Relaxed structures: Hf2ZrTiO8

In Hf2ZrTiO8, every Ti atom was replaced by Ge, Nb or Ta. Each began in the structure of Hf2ZrTiO8, and the atoms and the lattice relaxed within its symmetry.

Hf2ZrGeO8 (C222), relaxed in PBE (VASP):
{"group": "C222", "cell": {"a": 5.563, "b": 10.397, "c": 5.576}, "sites": [["Ge", "2d", 0, 0, 0.5], ["Hf", "4k", 0.25, 0.25, 0.7447], ["O", "4g", 0, 0.2983, 0], ["O", "4h", 0, 0.1917, 0.5], ["O", "8l", 0.2411, 0.0418, 0.7379], ["Zr", "2b", 0, 0.5, 0]]}

Hf2ZrTaO8 (C222), relaxed in PBE (VASP):
{"group": "C222", "cell": {"a": 5.696, "b": 10.415, "c": 5.693}, "sites": [["Hf", "4k", 0.25, 0.25, 0.7512], ["O", "4g", 0, 0.2941, 0], ["O", "4h", 0, 0.1997, 0.5], ["O", "8l", 0.2457, 0.0456, 0.7428], ["Ta", "2d", 0, 0, 0.5], ["Zr", "2b", 0, 0.5, 0]]}
